Crystal record: Sn8SSe4Te3 (Pm)

This crystal was built from Ge8SSe4Te3 (Pm; itself made from GeSe by substitution) by replacing Ge by Sn.

How was it computed?
Structure relaxed by r2SCAN+rVV10 in the program VASP. Also run on that structure: the hybrid HSE06 (VASP). Relaxed separately: rev-vdW-DF2 (VASP).

Computing times, on virtual CPUs of a shared Intel Xeon server
Method | k-points | One run
r2SCAN+rVV10 (VASP) | 4×8×3 | 5 min on 16 CPUs
rev-vdW-DF2 (VASP) | 4×8×3 | 3.3 min on 12 CPUs
HSE06 (VASP) | 2×4×2 | 17 min on 16 CPUs
One run is the wall time to compute the 16-atom cell from scratch, at fixed geometry with those k-points, plus any analysis of its bands, orbitals and charges, which differs between methods.

Spin-orbit coupling is left out of the properties listed below, though the crystal holds Te. The formation energy's elemental references include the S8 molecule.

What does the calculation predict?
Property | Method and value
Band gap (eV) | r2SCAN+rVV10 gives 0.78, HSE06 gives 0.92, rev-vdW-DF2 gives 0.49
Formation energy (eV/atom) | r2SCAN+rVV10 gives −0.392, rev-vdW-DF2 gives −0.401
Volume per atom (Å³) | r2SCAN+rVV10 gives 28.97, rev-vdW-DF2 gives 28.95
Harmonic-mean hole mass (m_e) | r2SCAN+rVV10 gives 0.44, rev-vdW-DF2 gives 0.32

In r2SCAN+rVV10 the gap is indirect; the valence edge is mainly Te p and Sn s; the conduction edge is mainly Sn p. Local-orbital LDA in the program CP2K has no result, as its relaxation didn't settle in 14 steps.

Where are the atoms?
The crystal is monoclinic (Pm). Its primitive cell in POSCAR format:
Sn8SSe4Te3
1.0
9.4026 0 0.0558
0 4.2127 0
0.05 0 11.7023
S Sn Se Te
1 8 4 3
Direct
0.4955 0 0.6415
0.0408 0.5 0.1256
0.4422 0 0.8633
0.3139 0 0.394
0.1938 0.5 0.6127
0.5429 0.5 0.1267
0.9586 0 0.8743
0.8197 0 0.399
0.6688 0.5 0.6063
0.2494 0.5 0.842
0.003 0 0.6425
0.5039 0.5 0.362
0.0082 0.5 0.3608
0.259 0 0.1439
0.7408 0.5 0.8541
0.7595 0 0.1513